Orthorhombic ScPdAs from first principles

This crystal was modelled from YPdAs (Pnma) by replacing Y by Sc.

The geometry is from r2SCAN (our DFT code, 500 eV cutoff) under symmetry constraints. Values from PBEsol (our DFT code) and the machine-learned potential PET-OMat-S follow a separate relaxation.

Computing times, on virtual CPUs of a shared AMD EPYC server
Method | k-points | One run
r2SCAN (our DFT code) | 5×8×4 | 2 min on 1 CPU
r2SCAN (VASP) | 5×8×4 | not given
PBEsol (our DFT code) | 5×8×4 | 68 s on 1 CPU
TPSS (VASP) | 5×8×4 | not given
TASK (GPAW) | 5×8×4 | not given
HSE06 (our DFT code) | 5×8×4 | 88 s on 8 CPUs
PET-OMat-S | n/a | under 1 s on 1 CPU
One run is the wall time to compute the 12-atom cell from scratch, at fixed geometry with those k-points, plus any analysis of its bands, orbitals and charges, which differs between methods.

data_ScPdAs
_symmetry_space_group_name_H-M 'Pnma'
_symmetry_Int_Tables_number 62
_cell_length_a 6.731
_cell_length_b 3.937
_cell_length_c 7.732
_cell_angle_alpha 90
_cell_angle_beta 90
_cell_angle_gamma 90
loop_
_atom_site_label
_atom_site_fract_x
_atom_site_fract_y
_atom_site_fract_z
As1 0.2381 0.25 0.1235
Sc1 0.0383 0.25 0.8123
Pd1 0.1387 0.25 0.4376

Property | Method and value
Formation energy (eV/atom) | r2SCAN gives −1.232, PBEsol gives −1.180, PET-OMat-S gives −1.107
Volume per atom (Å³) | r2SCAN gives 17.08, PBEsol gives 16.59, PET-OMat-S gives 17.33
Bulk modulus (GPa) | PBEsol gives 137, PET-OMat-S gives 119
Shear modulus (GPa) | PBEsol gives 65, PET-OMat-S gives 54
Debye temperature from elasticity (K) | PBEsol gives 383, PET-OMat-S gives 353

It has no band gap in r2SCAN.

At 0 K, r2SCAN finds no imaginary vibration at the zone centre.